Orthorhombic Mo3CrB3 from first principles

The starting structure is that of W3NiB3 (Cmcm), with Ni replaced by Cr, and W replaced by Mo.

VASP relaxed the atoms and the lattice in PBE, with PBE PAW potentials (B, Cr_pv, Mo_pv), a 520 eV cutoff, Gaussian smearing of 0.1 eV and 9×9×3 k-points along the computed cell's own vectors. The spins are collinear and spin–orbit coupling is left out, so no moment has an orbital part. An atom's moment is the part within a sphere round it, so the atoms' moments needn't add up to the cell's.

Computing times, on virtual CPUs of a shared server
Method | k-points | Work | Runs | Total CPU time
PBE (VASP) | 9×9×3 | 1 cell of 14 atoms, relaxed | 7 | 8.3 h
A total includes any relaxation, mostly from another method's geometry, and further runs for band edges, spin states, other properties or references, whose cells and meshes can differ.

The PBE formation energy is against the pure elements, each relaxed by the same method, and has no fitted corrections. In a test on known compounds, such values lay typically 0.05 eV per atom from measured enthalpies, and over 0.18 in one case of ten. It doesn't show whether the crystal is stable against other compounds.

The crystal is orthorhombic, Cmcm (No. 63), with a = 3.107 Å, b = 8.618 Å, c = 11.048 Å. These and the sites are of the conventional cell, and the computed one has 14 atoms.

Element | Site | Position | Spin moment in PBE (μB)
B | 8f | 0, 0.0969, 0.6096 | 0.00
B | 4c | 0, 0.2138, 3/4 | 0.00
Cr | 4b | 0, 1/2, 0 | 0.00
Mo | 8f | 0, 0.2048, 0.1086 | 0.00
Mo | 4c | 0, 0.4932, 1/4 | 0.00

Property | Method and value
Net spin moment of the 14-atom cell | PBE gives 0.00 μB
Formation energy | PBE gives −0.441 eV/atom
Volume | PBE gives 10.56 Å³ per atom

In PBE the state given has no atom with a moment of 0.1 μB or more, and no gap or one of under 0.1 eV. Its spins started with sizes of 3 μB on Cr. The crystal was first relaxed from a start with parallel spins, and two other patterns of signs were then tried at that geometry. Both ended with much the same moments as the first. An order that wasn't tried may lie lower. The relaxation kept the symmetry of the atoms and their starting spins. Any distortions of under 0.02 Å were then averaged out.